Relaxed structures: Si2CGe

In Si2CGe, every Si atom was replaced by Sn or Pb. Each began in the structure of Si2CGe, and the atoms and the lattice relaxed within its symmetry.

Sn2CGe (P3m1), relaxed in PBE (GPAW):
{"group": "P3m1", "cell": {"a": 3.945, "c": 6.706}, "sites": [["C", "1a", 0, 0, 0.3751], ["Ge", "1c", "2/3", "1/3", 0.8662], ["Sn", "1a", 0, 0, 0.0429], ["Sn", "1c", "2/3", "1/3", 0.4658]]}

Pb2CGe (P3m1), relaxed in PBE (GPAW):
{"group": "P3m1", "cell": {"a": 4.099, "c": 7.068}, "sites": [["C", "1a", 0, 0, 0.3744], ["Ge", "1c", "2/3", "1/3", 0.8644], ["Pb", "1a", 0, 0, 0.0458], ["Pb", "1c", "2/3", "1/3", 0.4655]]}
